Cubic ZrZnCu4 from first principles

This crystal was derived from ZrAuCu4 (F-43m) by replacing Au by Zn.

Structure relaxed by r2SCAN in our DFT code. Relaxed separately: the hybrid HSE06 (our DFT code), PBEsol (our DFT code) and the machine-learned potential PET-OMat-S.

Computing times, on virtual CPUs of a shared AMD EPYC server
Method | k-points | One run
r2SCAN (our DFT code) | 10×10×10 | 41 s on 1 CPU
PBEsol (our DFT code) | 10×10×10 | 28 s on 1 CPU
r2SCAN+rVV10 (our DFT code) | 10×10×10 | 24 s on 1 CPU
OFR2 (VASP) | 10×10×10 | not given
HSE06 (our DFT code) | 8×8×8 | 43 s on 6 CPUs
PET-OMat-S | n/a | under 1 s on 1 CPU
One run is the wall time to compute the 6-atom cell from scratch, at fixed geometry with those k-points, plus any analysis of its bands, orbitals and charges, which differs between methods.

HSE06 tends to make a metal's bands too wide and its moments too large, so a GGA is often nearer to measurement. The density of states is a broadened average over interpolated bands, and can be 20% or more from the value at the Fermi level itself.

The crystal is cubic (F-43m). Its primitive cell in extended XYZ format, in Å:
6
Lattice="-4.8636 0 0 -2.4318 -4.212 0 -2.4318 -1.404 3.9711" pbc="T T T"
Cu -4.864 -4.206 1.491
Cu -4.864 -2.808 3.469
Cu -3.653 -2.109 1.491
Cu -6.074 -2.109 1.491
Zr 0 0 0
Zn -7.295 -4.212 2.978

Property | Method and value
Formation energy (eV/atom) | r2SCAN gives −0.178, HSE06 gives −0.144, PBEsol gives −0.178, PET-OMat-S gives −0.153
Volume per atom (Å³) | r2SCAN gives 13.56, HSE06 gives 13.92, PBEsol gives 13.35, PET-OMat-S gives 13.89
Bulk modulus (GPa) | HSE06 gives 129, PBEsol gives 152, PET-OMat-S gives 126
Density of states at E_F (states/eV per atom) | r2SCAN gives 0.24, HSE06 gives 0.18, PBEsol gives 0.27
Shear modulus (GPa) | HSE06 gives 61, PBEsol gives 66, PET-OMat-S gives 53
Debye temperature from elasticity (K) | HSE06 gives 377, PBEsol gives 391, PET-OMat-S gives 351
Highest phonon at Γ (cm⁻¹) | r2SCAN gives 343, HSE06 gives 328, PBEsol gives 352, PET-OMat-S gives 336

It has no band gap in r2SCAN. It has none in HSE06 either.

At 0 K, r2SCAN finds no imaginary vibration at the zone centre.